Computed properties of Fe2Au6Ni (C2/m)

Fe2Au6Ni was modelled from Fe2Pt6Cu (C2/m) by replacing Pt by Au, then replacing Cu by Ni.

We optimised the atoms and lattice with plane-wave PBEsol in VASP, keeping the symmetry. We then ran r2SCAN+SOC (VASP) on the result. For comparison we relaxed it with the machine-learned potential MACE-MPA-0.

Computing times, on virtual CPUs of a shared Intel Xeon server
Method | k-points | One run
PBEsol (VASP) | 8×8×4 | not given
r2SCAN (Quantum ESPRESSO) | 8×8×4 | 64 min on 16 CPUs
r2SCAN+SOC (VASP) | 8×8×4 | not given
mBEEF (VASP) | 8×8×4 | not given
MACE-MPA-0 | n/a | under 1 s on 1 CPU
PBEsol+DMFT (w2dynamics) | 10×10×4 | not given
One run is the wall time to compute the 9-atom cell from scratch, at fixed geometry with those k-points, plus any analysis of its bands, orbitals and charges, which differs between methods. DMFT's k-points and times are for primitive cells, which can have fewer atoms, and one run covers its bands and all the iterations of its loop.

The density of states is a broadened average over interpolated bands, and can be 20% or more from the value at the Fermi level itself. The spins were started parallel, and another order may lie lower.

Formation energy (eV/atom): PBEsol gives 0.103, MACE-MPA-0 gives 0.111
Spin moment per atom (μB): PBEsol gives 0.76, r2SCAN+SOC gives 0.81
Volume per atom (Å³): PBEsol gives 15.24, MACE-MPA-0 gives 16.12
Bulk modulus (GPa): MACE-MPA-0 gives 139
Density of states at E_F (states/eV per atom): PBEsol gives 0.80, r2SCAN+SOC gives 0.47

It has no band gap in PBEsol, and the states at the Fermi level are mainly Fe d. Local-orbital PBEsol in the program SIESTA has no result, as it relaxes the parent to another structure. Dynamical mean-field theory (PBEsol+DMFT in w2dynamics; U = 6.6 eV and J = 0.82 eV on Fe d; U = 8.5 eV and J = 0.93 eV on Ni d) describes the paramagnet at 600 K. Such results depend on U and J. The paramagnet is a metal whose carriers scatter strongly off the large moments of Fe, so no mass enhancement is given. It has unscreened d moments of up to 2.7 μB.

At 0 K, MACE-MPA-0 finds no imaginary vibration in a supercell of 72 atoms. In PBEsol it is unstable against its elements.

The crystal is monoclinic (C2/m). Its primitive cell in POSCAR format:
Fe2Au6Ni
1.0
4.3938 -1.9463 -0.0437
4.3938 1.9463 -0.0437
-2.4964 0 8.0449
Fe Ni Au
2 1 6
Direct
0.3403 0.3403 0.7903
0.6597 0.6597 0.2097
0 0 0
0 0 0.3175
0 0 0.6825
0.3306 0.3306 0.4404
0.6694 0.6694 0.5596
0.3334 0.3334 0.1035
0.6666 0.6666 0.8965